Relaxed structures: InGaO3

The amount of N in InGaO3 was varied, by putting it in place of one O atom (next to 2 Ga and 2 In) in cells of 20 and 10 atoms. In each cell the atoms and the lattice relaxed.

N substituting for O (next to 2 Ga and 2 In) in InGaO3 (R32), 8.33% N, spin-polarized, relaxed in PBEsol (VASP):
{"group": "C2", "cell": {"a": 9.157, "b": 5.307, "c": 9.762, "beta": 107.42}, "sites": [["Ga", "4c", 0.0511, 0.2479, 0.6574], ["Ga", "4c", 0.0578, 0.751, 0.1583], ["In", "4c", 0.1949, 0.7485, 0.5872], ["In", "4c", 0.1965, 0.2526, 0.0899], ["N", "2a", 0, 0.4777, 0], ["O", "2b", 0, 0.9694, 0.5], ["O", "4c", 0.0872, 0.5847, 0.7523], ["O", "4c", 0.0923, 0.0835, 0.2536], ["O", "4c", 0.1376, 0.389, 0.4988], ["O", "4c", 0.1391, 0.8949, 0.9989], ["O", "4c", 0.2454, 0.0742, 0.7461]]}

N substituting for O (next to 2 Ga and 2 In) in InGaO3 (R32), 16.7% N, spin-polarized, relaxed in PBEsol (VASP):
10
Lattice="-5.3105 -0.039 0.0893 -2.6214 4.6185 0.0893 2.7228 -1.572 -4.6916" pbc="T T T"
O -0.841 -1.561 -4.556
Ga -2.539 1.461 -3.714
In -5.24 3.021 -3.008
O -1.902 0.193 -2.272
N -1.851 2.808 -2.256
O -4.091 1.457 -2.241
In 0.027 -0.02 -1.505
Ga -2.674 1.539 -0.799
O -6.14 1.498 0.043
O -3.499 3.098 0.089
